Monoclinic SrSnSeS from first principles

SrSnSeS was built from SrSnS2 (Cm) by replacing 50% of the S by Se in an ordered pattern.

Structure relaxed by HSE06 in the program VASP. Also run on that structure: RPA@r2SCAN (VASP). Relaxed separately: r2SCAN (VASP).

Computing times, on virtual CPUs of a shared Intel Xeon server
Method | k-points | One run
HSE06 (VASP) | 3×3×3 | not given
r2SCAN (VASP) | 5×5×5 | not given
GLLB-SC (GPAW) | 5×5×5 | 6.3 min on 2 CPUs
r2SCAN-L (VASP) | 5×5×5 | not given
MN15 (VASP) | 3×3×3 | not given
RPA@r2SCAN (VASP) | n/a | not given
One run is the wall time to compute the 8-atom cell from scratch, at fixed geometry with those k-points, plus any analysis of its bands, orbitals and charges, which differs between methods. Semilocal runs correct the energies, forces and stresses of HSE06 (VASP) for a coarse k-mesh, and a single run's time leaves them out. The RPA's time for a cell covers about twenty starts of its program, on the primitive cell and several k-meshes, which count as one run.

A machine-learned potential finds that this structure, once disturbed, distorts and gains at least 6 meV per atom. The formation energy's elemental references include the S8 molecule. The RPA's numerical error is about 5 meV per atom in a crystal with a clear gap and 15 in one without, or at times three times that, so it doesn't resolve smaller differences. The HSE06 k-mesh is coarse, which can put its gap about 0.05 eV off.

{"space_group": "Cm (No. 8)", "abc_angstrom": [13.636, 6.067, 6.119], "angles": [90, 116.22, 90], "sites": [["Se", "2a", 0.7514, 0, 0.7831], ["S", "2a", 0.2524, 0, 0.2976], ["Se", "2a", 0.9824, 0, 0.4812], ["S", "2a", 0.4805, 0, 0.9749], ["Sr", "2a", 0.0062, 0, 0.0058], ["Sr", "2a", 0.4937, 0, 0.4921], ["Sn", "2a", 0.7566, 0, 0.2454], ["Sn", "2a", 0.2646, 0, 0.7418]]}

Property | HSE06 | r2SCAN | RPA@r2SCAN
Band gap (eV) | 0.72 | 0.56 | n/a
Formation energy (eV/atom) | −1.336 | −1.423 | −1.456
Volume per atom (Å³) | 28.38 | 28.46 | n/a
Harmonic-mean electron mass (m_e) | n/a | 0.200 | n/a

PBEsol in the program VASP disagrees on the band gap, giving 0.12 eV.

At 0 K, the machine-learned potential PET-OMAD-S finds it unstable, with imaginary vibration at the zone centre (down to 82i cm⁻¹).